Relaxed structures: Pb2Cd4SSe5

In Pb2Cd4SSe5, every Cd atom was replaced by Mg, Zn or Hg. Each began in the structure of Pb2Cd4SSe5, and the atoms and the lattice relaxed within its symmetry.

Pb2Cd4SSe5 (P3m1), unstable to distortion according to a learned potential, relaxed in HSE06 (VASP):
{"group": "P3m1", "cell": {"a": 4.348, "c": 23.013}, "sites": [["Cd", "1b", "1/3", "2/3", 0.6714], ["Cd", "1b", "1/3", "2/3", 0.979], ["Cd", "1c", "2/3", "1/3", 0.5182], ["Cd", "1c", "2/3", "1/3", 0.8254], ["Pb", "1b", "1/3", "2/3", 0.3554], ["Pb", "1c", "2/3", "1/3", 0.1578], ["S", "1b", "1/3", "2/3", 0.4872], ["Se", "1b", "1/3", "2/3", 0.097], ["Se", "1b", "1/3", "2/3", 0.7891], ["Se", "1c", "2/3", "1/3", 0.2926], ["Se", "1c", "2/3", "1/3", 0.6356], ["Se", "1c", "2/3", "1/3", 0.9431]]}

Pb2Cd4SSe5 (P3m1), unstable to distortion according to a learned potential, relaxed in PBEsol (GPAW):
{"group": "P3m1", "cell": {"a": 4.287, "c": 22.765}, "sites": [["Cd", "1b", "1/3", "2/3", 0.6716], ["Cd", "1b", "1/3", "2/3", 0.9795], ["Cd", "1c", "2/3", "1/3", 0.5179], ["Cd", "1c", "2/3", "1/3", 0.8256], ["Pb", "1b", "1/3", "2/3", 0.3565], ["Pb", "1c", "2/3", "1/3", 0.1589], ["S", "1b", "1/3", "2/3", 0.4872], ["Se", "1b", "1/3", "2/3", 0.0966], ["Se", "1b", "1/3", "2/3", 0.7885], ["Se", "1c", "2/3", "1/3", 0.2921], ["Se", "1c", "2/3", "1/3", 0.6348], ["Se", "1c", "2/3", "1/3", 0.9425]]}

Pb2Cd4SSe5 (P3m1), unstable to distortion according to a learned potential, relaxed in SOGGA11 (VASP):
{"group": "P3m1", "cell": {"a": 4.509, "c": 23.446}, "sites": [["Cd", "1b", "1/3", "2/3", 0.6707], ["Cd", "1b", "1/3", "2/3", 0.9813], ["Cd", "1c", "2/3", "1/3", 0.516], ["Cd", "1c", "2/3", "1/3", 0.8262], ["Pb", "1b", "1/3", "2/3", 0.3521], ["Pb", "1c", "2/3", "1/3", 0.1581], ["S", "1b", "1/3", "2/3", 0.4839], ["Se", "1b", "1/3", "2/3", 0.1006], ["Se", "1b", "1/3", "2/3", 0.7899], ["Se", "1c", "2/3", "1/3", 0.2927], ["Se", "1c", "2/3", "1/3", 0.6348], ["Se", "1c", "2/3", "1/3", 0.9453]]}

Pb2Cd4SSe5 (P3m1), unstable to distortion according to a learned potential, relaxed in r2SCAN+rVV10 (VASP):
{"group": "P3m1", "cell": {"a": 4.312, "c": 22.946}, "sites": [["Cd", "1b", "1/3", "2/3", 0.6717], ["Cd", "1b", "1/3", "2/3", 0.9794], ["Cd", "1c", "2/3", "1/3", 0.518], ["Cd", "1c", "2/3", "1/3", 0.8257], ["Pb", "1b", "1/3", "2/3", 0.3565], ["Pb", "1c", "2/3", "1/3", 0.1588], ["S", "1b", "1/3", "2/3", 0.487], ["Se", "1b", "1/3", "2/3", 0.0964], ["Se", "1b", "1/3", "2/3", 0.7886], ["Se", "1c", "2/3", "1/3", 0.2922], ["Se", "1c", "2/3", "1/3", 0.6349], ["Se", "1c", "2/3", "1/3", 0.9426]]}

Pb2Mg4SSe5 (P3m1), unstable to distortion according to a learned potential, relaxed in PBEsol (GPAW):
{"group": "P3m1", "cell": {"a": 4.228, "c": 22.321}, "sites": [["Mg", "1b", "1/3", "2/3", 0.6722], ["Mg", "1b", "1/3", "2/3", 0.9726], ["Mg", "1c", "2/3", "1/3", 0.5229], ["Mg", "1c", "2/3", "1/3", 0.8227], ["Pb", "1b", "1/3", "2/3", 0.3599], ["Pb", "1c", "2/3", "1/3", 0.1558], ["S", "1b", "1/3", "2/3", 0.4947], ["Se", "1b", "1/3", "2/3", 0.0904], ["Se", "1b", "1/3", "2/3", 0.7891], ["Se", "1c", "2/3", "1/3", 0.2927], ["Se", "1c", "2/3", "1/3", 0.6393], ["Se", "1c", "2/3", "1/3", 0.9396]]}

Pb2Mg4SSe5 (P3m1), unstable to distortion according to a learned potential, relaxed in r2SCAN (VASP):
{"group": "P3m1", "cell": {"a": 4.231, "c": 22.565}, "sites": [["Mg", "1b", "1/3", "2/3", 0.6732], ["Mg", "1b", "1/3", "2/3", 0.9709], ["Mg", "1c", "2/3", "1/3", 0.5252], ["Mg", "1c", "2/3", "1/3", 0.8224], ["Pb", "1b", "1/3", "2/3", 0.3603], ["Pb", "1c", "2/3", "1/3", 0.1538], ["S", "1b", "1/3", "2/3", 0.4969], ["Se", "1b", "1/3", "2/3", 0.0877], ["Se", "1b", "1/3", "2/3", 0.7893], ["Se", "1c", "2/3", "1/3", 0.2927], ["Se", "1c", "2/3", "1/3", 0.6407], ["Se", "1c", "2/3", "1/3", 0.9385]]}

Pb2Zn4SSe5 (P3m1), unstable to distortion according to a learned potential, relaxed in PBEsol (GPAW):
{"group": "P3m1", "cell": {"a": 3.999, "c": 22.268}, "sites": [["Pb", "1b", "1/3", "2/3", 0.3645], ["Pb", "1c", "2/3", "1/3", 0.1522], ["S", "1b", "1/3", "2/3", 0.5023], ["Se", "1b", "1/3", "2/3", 0.0797], ["Se", "1b", "1/3", "2/3", 0.7883], ["Se", "1c", "2/3", "1/3", 0.2913], ["Se", "1c", "2/3", "1/3", 0.6424], ["Se", "1c", "2/3", "1/3", 0.9345], ["Zn", "1b", "1/3", "2/3", 0.6762], ["Zn", "1b", "1/3", "2/3", 0.968], ["Zn", "1c", "2/3", "1/3", 0.5301], ["Zn", "1c", "2/3", "1/3", 0.8223]]}

Pb2Zn4SSe5 (P3m1), unstable to distortion according to a learned potential, relaxed in r2SCAN (VASP):
{"group": "P3m1", "cell": {"a": 4.028, "c": 22.532}, "sites": [["Pb", "1b", "1/3", "2/3", 0.3642], ["Pb", "1c", "2/3", "1/3", 0.1502], ["S", "1b", "1/3", "2/3", 0.5041], ["Se", "1b", "1/3", "2/3", 0.0785], ["Se", "1b", "1/3", "2/3", 0.7888], ["Se", "1c", "2/3", "1/3", 0.2918], ["Se", "1c", "2/3", "1/3", 0.6438], ["Se", "1c", "2/3", "1/3", 0.9341], ["Zn", "1b", "1/3", "2/3", 0.6765], ["Zn", "1b", "1/3", "2/3", 0.9665], ["Zn", "1c", "2/3", "1/3", 0.5315], ["Zn", "1c", "2/3", "1/3", 0.8217]]}

Pb2Zn4SSe5 (P3m1), unstable to distortion according to a learned potential, relaxed in SOGGA11 (VASP):
{"group": "P3m1", "cell": {"a": 4.164, "c": 22.653}, "sites": [["Pb", "1b", "1/3", "2/3", 0.3634], ["Pb", "1c", "2/3", "1/3", 0.1479], ["S", "1b", "1/3", "2/3", 0.5073], ["Se", "1b", "1/3", "2/3", 0.0783], ["Se", "1b", "1/3", "2/3", 0.7897], ["Se", "1c", "2/3", "1/3", 0.2926], ["Se", "1c", "2/3", "1/3", 0.6476], ["Se", "1c", "2/3", "1/3", 0.9325], ["Zn", "1b", "1/3", "2/3", 0.6763], ["Zn", "1b", "1/3", "2/3", 0.9627], ["Zn", "1c", "2/3", "1/3", 0.5348], ["Zn", "1c", "2/3", "1/3", 0.8188]]}

Pb2Hg4SSe5 (P3m1), unstable to distortion according to a learned potential, relaxed in PBEsol (GPAW):
{"group": "P3m1", "cell": {"a": 4.332, "c": 22.895}, "sites": [["Hg", "1b", "1/3", "2/3", 0.6705], ["Hg", "1b", "1/3", "2/3", 0.9815], ["Hg", "1c", "2/3", "1/3", 0.5151], ["Hg", "1c", "2/3", "1/3", 0.8259], ["Pb", "1b", "1/3", "2/3", 0.3552], ["Pb", "1c", "2/3", "1/3", 0.1602], ["S", "1b", "1/3", "2/3", 0.4853], ["Se", "1b", "1/3", "2/3", 0.0996], ["Se", "1b", "1/3", "2/3", 0.7886], ["Se", "1c", "2/3", "1/3", 0.2925], ["Se", "1c", "2/3", "1/3", 0.6335], ["Se", "1c", "2/3", "1/3", 0.9439]]}

Pb2Hg4SSe5 (P3m1), unstable to distortion according to a learned potential, relaxed in SOGGA11 (VASP):
{"group": "P3m1", "cell": {"a": 4.516, "c": 23.898}, "sites": [["Hg", "1b", "1/3", "2/3", 0.6702], ["Hg", "1b", "1/3", "2/3", 0.982], ["Hg", "1c", "2/3", "1/3", 0.5147], ["Hg", "1c", "2/3", "1/3", 0.8264], ["Pb", "1b", "1/3", "2/3", 0.3507], ["Pb", "1c", "2/3", "1/3", 0.1585], ["S", "1b", "1/3", "2/3", 0.4829], ["Se", "1b", "1/3", "2/3", 0.1024], ["Se", "1b", "1/3", "2/3", 0.7903], ["Se", "1c", "2/3", "1/3", 0.2928], ["Se", "1c", "2/3", "1/3", 0.6344], ["Se", "1c", "2/3", "1/3", 0.9465]]}

Pb2Hg4SSe5 (P3m1), unstable to distortion according to a learned potential, relaxed in r2SCAN+rVV10 (VASP):
{"group": "P3m1", "cell": {"a": 4.335, "c": 23.07}, "sites": [["Hg", "1b", "1/3", "2/3", 0.6708], ["Hg", "1b", "1/3", "2/3", 0.9803], ["Hg", "1c", "2/3", "1/3", 0.5161], ["Hg", "1c", "2/3", "1/3", 0.8255], ["Pb", "1b", "1/3", "2/3", 0.3559], ["Pb", "1c", "2/3", "1/3", 0.1596], ["S", "1b", "1/3", "2/3", 0.4863], ["Se", "1b", "1/3", "2/3", 0.0984], ["Se", "1b", "1/3", "2/3", 0.7886], ["Se", "1c", "2/3", "1/3", 0.2928], ["Se", "1c", "2/3", "1/3", 0.6341], ["Se", "1c", "2/3", "1/3", 0.9433]]}

Pb2Mg4SSe5 (P3m1), held on the lattice of Pb2Cd4SSe5, relaxed in HSE06 (VASP):
{"group": "P3m1", "cell": {"a": 4.347, "c": 23.013}, "sites": [["Mg", "1b", "1/3", "2/3", 0.6733], ["Mg", "1b", "1/3", "2/3", 0.9694], ["Mg", "1c", "2/3", "1/3", 0.5265], ["Mg", "1c", "2/3", "1/3", 0.8217], ["Pb", "1b", "1/3", "2/3", 0.3583], ["Pb", "1c", "2/3", "1/3", 0.1505], ["S", "1b", "1/3", "2/3", 0.4986], ["Se", "1b", "1/3", "2/3", 0.0878], ["Se", "1b", "1/3", "2/3", 0.7904], ["Se", "1c", "2/3", "1/3", 0.294], ["Se", "1c", "2/3", "1/3", 0.6427], ["Se", "1c", "2/3", "1/3", 0.9386]]}

Pb2Mg4SSe5 (P3m1), held on the lattice of Pb2Cd4SSe5, relaxed in PBEsol (GPAW):
{"group": "P3m1", "cell": {"a": 4.287, "c": 22.765}, "sites": [["Mg", "1b", "1/3", "2/3", 0.6724], ["Mg", "1b", "1/3", "2/3", 0.9728], ["Mg", "1c", "2/3", "1/3", 0.5233], ["Mg", "1c", "2/3", "1/3", 0.8228], ["Pb", "1b", "1/3", "2/3", 0.3588], ["Pb", "1c", "2/3", "1/3", 0.1546], ["S", "1b", "1/3", "2/3", 0.4947], ["Se", "1b", "1/3", "2/3", 0.0907], ["Se", "1b", "1/3", "2/3", 0.7893], ["Se", "1c", "2/3", "1/3", 0.2932], ["Se", "1c", "2/3", "1/3", 0.6395], ["Se", "1c", "2/3", "1/3", 0.9396]]}

Pb2Mg4SSe5 (P3m1), held on the lattice of Pb2Cd4SSe5, relaxed in r2SCAN (VASP):
{"group": "P3m1", "cell": {"a": 4.336, "c": 23.03}, "sites": [["Mg", "1b", "1/3", "2/3", 0.6734], ["Mg", "1b", "1/3", "2/3", 0.9696], ["Mg", "1c", "2/3", "1/3", 0.5264], ["Mg", "1c", "2/3", "1/3", 0.8218], ["Pb", "1b", "1/3", "2/3", 0.3589], ["Pb", "1c", "2/3", "1/3", 0.151], ["S", "1b", "1/3", "2/3", 0.4986], ["Se", "1b", "1/3", "2/3", 0.0874], ["Se", "1b", "1/3", "2/3", 0.79], ["Se", "1c", "2/3", "1/3", 0.2939], ["Se", "1c", "2/3", "1/3", 0.6423], ["Se", "1c", "2/3", "1/3", 0.9384]]}
